Relaxed structures: Fe2Si3

In Fe2Si3, one Fe atom in 18 was replaced by Al or Ru. All runs used one cell of 45 atoms, in which the atoms and the lattice relaxed.

Fe2Si3 (P-3m1), relaxed in r2SCAN+rVV10:
{"group": "P-3m1", "cell": {"a": 3.801, "c": 4.628}, "sites": [["Fe", "2d", "1/3", "2/3", 0.1512], ["Si", "1a", 0, 0, 0], ["Si", "2d", "1/3", "2/3", 0.6417]]}

Fe2Si3 (P-3m1), relaxed in HSE06:
{"group": "P-3m1", "cell": {"a": 3.781, "c": 4.606}, "sites": [["Fe", "2d", "1/3", "2/3", 0.1516], ["Si", "1a", 0, 0, 0], ["Si", "2d", "1/3", "2/3", 0.6429]]}

Fe2Si3 (P-3m1), relaxed in HISS:
{"group": "P-3m1", "cell": {"a": 3.753, "c": 4.572}, "sites": [["Fe", "2d", "1/3", "2/3", 0.8482], ["Si", "1a", 0, 0, 0], ["Si", "2d", "1/3", "2/3", 0.3563]]}

Al substituting for Fe in Fe2Si3 (P-3m1), 1 in 18, relaxed in r2SCAN:
{"group": "R3m", "cell": {"a": 11.483, "c": 13.96}, "sites": [["Al", "3a", 0, 0, 0.9364], ["Fe", "3a", 0, 0, 0.2754], ["Fe", "3a", 0, 0, 0.6049], ["Fe", "9b", 0.2139, 0.107, 0.8436], ["Fe", "9b", 0.2171, 0.1085, 0.1694], ["Fe", "9b", 0.2219, 0.111, 0.5054], ["Fe", "18c", 0.0009, 0.3337, 0.9411], ["Si", "3a", 0, 0, 0.1081], ["Si", "3a", 0, 0, 0.437], ["Si", "3a", 0, 0, 0.7617], ["Si", "9b", 0.0985, 0.5493, 0.5376], ["Si", "9b", 0.1104, 0.5552, 0.8927], ["Si", "9b", 0.1109, 0.2217, 0.5577], ["Si", "9b", 0.2101, 0.4201, 0.6776], ["Si", "9b", 0.2206, 0.1103, 0.3414], ["Si", "9b", 0.2209, 0.4418, 0.342], ["Si", "18c", 0.0054, 0.3379, 0.1047]]}

Al substituting for Fe in Fe2Si3 (P-3m1), 1 in 18, relaxed in PBEsol:
{"group": "R3m", "cell": {"a": 11.489, "c": 13.961}, "sites": [["Al", "3a", 0, 0, 0.937], ["Fe", "3a", 0, 0, 0.2754], ["Fe", "3a", 0, 0, 0.6047], ["Fe", "9b", 0.2139, 0.1069, 0.8438], ["Fe", "9b", 0.2168, 0.1084, 0.1697], ["Fe", "9b", 0.2216, 0.1108, 0.5056], ["Fe", "18c", 0.0009, 0.3339, 0.9408], ["Si", "3a", 0, 0, 0.1083], ["Si", "3a", 0, 0, 0.4369], ["Si", "3a", 0, 0, 0.7618], ["Si", "9b", 0.0985, 0.5492, 0.5381], ["Si", "9b", 0.1104, 0.5552, 0.8924], ["Si", "9b", 0.1109, 0.2218, 0.5572], ["Si", "9b", 0.2101, 0.4202, 0.6776], ["Si", "9b", 0.2207, 0.1104, 0.3413], ["Si", "9b", 0.221, 0.442, 0.3422], ["Si", "18c", 0.0058, 0.3381, 0.1046]]}

Al substituting for Fe in Fe2Si3 (P-3m1), 1 in 18, relaxed in r2SCAN+rVV10:
{"group": "R3m", "cell": {"a": 11.464, "c": 13.943}, "sites": [["Al", "3a", 0, 0, 0.2698], ["Fe", "3a", 0, 0, 0.6087], ["Fe", "3a", 0, 0, 0.9382], ["Fe", "9b", 0.2141, 0.107, 0.1768], ["Fe", "9b", 0.217, 0.1085, 0.5028], ["Fe", "9b", 0.222, 0.111, 0.8388], ["Fe", "18c", 0.001, 0.3337, 0.2744], ["Si", "3a", 0, 0, 0.0951], ["Si", "3a", 0, 0, 0.4414], ["Si", "3a", 0, 0, 0.7704], ["Si", "9b", 0.0986, 0.5493, 0.8709], ["Si", "9b", 0.1103, 0.5552, 0.2261], ["Si", "9b", 0.1109, 0.2218, 0.8909], ["Si", "9b", 0.2102, 0.4204, 0.0109], ["Si", "9b", 0.2207, 0.1103, 0.6748], ["Si", "9b", 0.2209, 0.4419, 0.6753], ["Si", "18c", 0.0054, 0.3379, 0.438]]}

Al substituting for Fe in Fe2Si3 (P-3m1), 1 in 18, relaxed in HSE06:
{"group": "R3m", "cell": {"a": 11.414, "c": 13.873}, "sites": [["Al", "3a", 0, 0, 0.9363], ["Fe", "3a", 0, 0, 0.2757], ["Fe", "3a", 0, 0, 0.6049], ["Fe", "9b", 0.2126, 0.1063, 0.8438], ["Fe", "9b", 0.2164, 0.1082, 0.1695], ["Fe", "9b", 0.2222, 0.4443, 0.1717], ["Fe", "18c", 0.0002, 0.3341, 0.6077], ["Si", "3a", 0, 0, 0.1088], ["Si", "3a", 0, 0, 0.4377], ["Si", "3a", 0, 0, 0.7611], ["Si", "9b", 0.0974, 0.5487, 0.537], ["Si", "9b", 0.1097, 0.5549, 0.8926], ["Si", "9b", 0.1103, 0.2206, 0.5585], ["Si", "9b", 0.2095, 0.4189, 0.6776], ["Si", "9b", 0.2206, 0.4412, 0.3416], ["Si", "9b", 0.2211, 0.1105, 0.3408], ["Si", "18c", 0.0058, 0.3383, 0.105]]}

Al substituting for Fe in Fe2Si3 (P-3m1), 1 in 18, relaxed in HISS:
{"group": "R3m", "cell": {"a": 11.334, "c": 13.77}, "sites": [["Al", "3a", 0, 0, 0.2693], ["Fe", "3a", 0, 0, 0.6091], ["Fe", "3a", 0, 0, 0.9381], ["Fe", "9b", 0.2123, 0.1061, 0.1771], ["Fe", "9b", 0.2164, 0.1082, 0.503], ["Fe", "9b", 0.2219, 0.4439, 0.505], ["Fe", "18c", 0.0003, 0.3327, 0.2743], ["Si", "3a", 0, 0, 0.0943], ["Si", "3a", 0, 0, 0.4426], ["Si", "3a", 0, 0, 0.7714], ["Si", "9b", 0.0971, 0.5485, 0.8703], ["Si", "9b", 0.1097, 0.5548, 0.2259], ["Si", "9b", 0.1101, 0.2202, 0.8923], ["Si", "9b", 0.2093, 0.4186, 0.0109], ["Si", "9b", 0.2205, 0.441, 0.6745], ["Si", "9b", 0.2212, 0.1106, 0.6739], ["Si", "18c", 0.0054, 0.3382, 0.4385]]}

Ru substituting for Fe in Fe2Si3 (P-3m1), 1 in 18, relaxed in r2SCAN:
{"group": "R3m", "cell": {"a": 11.458, "c": 13.969}, "sites": [["Fe", "3a", 0, 0, 0.6082], ["Fe", "3a", 0, 0, 0.9376], ["Fe", "9b", 0.2214, 0.1107, 0.5064], ["Fe", "9b", 0.2217, 0.1109, 0.1708], ["Fe", "9b", 0.222, 0.444, 0.5046], ["Fe", "18c", 0, 0.3325, 0.9393], ["Ru", "3a", 0, 0, 0.2766], ["Si", "3a", 0, 0, 0.0986], ["Si", "3a", 0, 0, 0.4431], ["Si", "3a", 0, 0, 0.77], ["Si", "9b", 0.1061, 0.5531, 0.883], ["Si", "9b", 0.1108, 0.5554, 0.2241], ["Si", "9b", 0.1111, 0.2222, 0.8888], ["Si", "9b", 0.2171, 0.4341, 0.0101], ["Si", "9b", 0.222, 0.4441, 0.6743], ["Si", "9b", 0.2221, 0.4443, 0.3418], ["Si", "18c", 0.0005, 0.3324, 0.7697]]}

Ru substituting for Fe in Fe2Si3 (P-3m1), 1 in 18, relaxed in PBEsol:
{"group": "R3m", "cell": {"a": 11.461, "c": 13.97}, "sites": [["Fe", "3a", 0, 0, 0.2748], ["Fe", "3a", 0, 0, 0.6041], ["Fe", "9b", 0.2212, 0.1106, 0.1734], ["Fe", "9b", 0.2219, 0.1109, 0.8375], ["Fe", "9b", 0.222, 0.444, 0.1715], ["Fe", "18c", 0.0001, 0.3325, 0.6058], ["Ru", "3a", 0, 0, 0.9427], ["Si", "3a", 0, 0, 0.1094], ["Si", "3a", 0, 0, 0.4366], ["Si", "3a", 0, 0, 0.7653], ["Si", "9b", 0.1062, 0.5531, 0.5502], ["Si", "9b", 0.1108, 0.5554, 0.8906], ["Si", "9b", 0.1111, 0.2222, 0.5553], ["Si", "9b", 0.2175, 0.435, 0.6768], ["Si", "9b", 0.222, 0.4441, 0.0085], ["Si", "9b", 0.222, 0.4441, 0.341], ["Si", "18c", 0.0002, 0.3322, 0.4363]]}

Ru substituting for Fe in Fe2Si3 (P-3m1), 1 in 18, relaxed in r2SCAN+rVV10:
{"group": "R3m", "cell": {"a": 11.44, "c": 13.95}, "sites": [["Fe", "3a", 0, 0, 0.2748], ["Fe", "3a", 0, 0, 0.6043], ["Fe", "9b", 0.2214, 0.1107, 0.1731], ["Fe", "9b", 0.2217, 0.1109, 0.8375], ["Fe", "9b", 0.222, 0.444, 0.1713], ["Fe", "18c", 0, 0.3325, 0.606], ["Ru", "3a", 0, 0, 0.9433], ["Si", "3a", 0, 0, 0.1097], ["Si", "3a", 0, 0, 0.4366], ["Si", "3a", 0, 0, 0.7653], ["Si", "9b", 0.1062, 0.5531, 0.5496], ["Si", "9b", 0.1108, 0.5554, 0.8908], ["Si", "9b", 0.1111, 0.2222, 0.5554], ["Si", "9b", 0.2171, 0.4342, 0.6768], ["Si", "9b", 0.222, 0.4441, 0.341], ["Si", "9b", 0.2221, 0.4442, 0.0085], ["Si", "18c", 0.0004, 0.3323, 0.4363]]}

Ru substituting for Fe in Fe2Si3 (P-3m1), 1 in 18, relaxed in HSE06:
{"group": "R3m", "cell": {"a": 11.381, "c": 13.886}, "sites": [["Fe", "3a", 0, 0, 0.2746], ["Fe", "3a", 0, 0, 0.6041], ["Fe", "9b", 0.22, 0.11, 0.8381], ["Fe", "9b", 0.2216, 0.1108, 0.1724], ["Fe", "9b", 0.2217, 0.4434, 0.1705], ["Fe", "18c", 0.0008, 0.3338, 0.2726], ["Ru", "3a", 0, 0, 0.9468], ["Si", "3a", 0, 0, 0.1117], ["Si", "3a", 0, 0, 0.4372], ["Si", "3a", 0, 0, 0.7655], ["Si", "9b", 0.1062, 0.5531, 0.548], ["Si", "9b", 0.1106, 0.5553, 0.893], ["Si", "9b", 0.1109, 0.2219, 0.555], ["Si", "9b", 0.2149, 0.4299, 0.6763], ["Si", "9b", 0.2215, 0.1107, 0.3413], ["Si", "9b", 0.2218, 0.1109, 0.6738], ["Si", "18c", 0.001, 0.3365, 0.1033]]}

Ru substituting for Fe in Fe2Si3 (P-3m1), 1 in 18, relaxed in HISS:
{"group": "R3m", "cell": {"a": 11.301, "c": 13.788}, "sites": [["Fe", "3a", 0, 0, 0.608], ["Fe", "3a", 0, 0, 0.9374], ["Fe", "9b", 0.2195, 0.1097, 0.1716], ["Fe", "9b", 0.2214, 0.4428, 0.5037], ["Fe", "9b", 0.2215, 0.1107, 0.5052], ["Fe", "18c", 0, 0.3338, 0.2726], ["Ru", "3a", 0, 0, 0.2822], ["Si", "3a", 0, 0, 0.0991], ["Si", "3a", 0, 0, 0.4463], ["Si", "3a", 0, 0, 0.771], ["Si", "9b", 0.1063, 0.5532, 0.88], ["Si", "9b", 0.1106, 0.5553, 0.2272], ["Si", "9b", 0.1109, 0.2218, 0.8884], ["Si", "9b", 0.2134, 0.4269, 0.0092], ["Si", "9b", 0.2207, 0.1104, 0.6743], ["Si", "9b", 0.2211, 0.1106, 0.0067], ["Si", "18c", 0.0008, 0.3374, 0.4369]]}
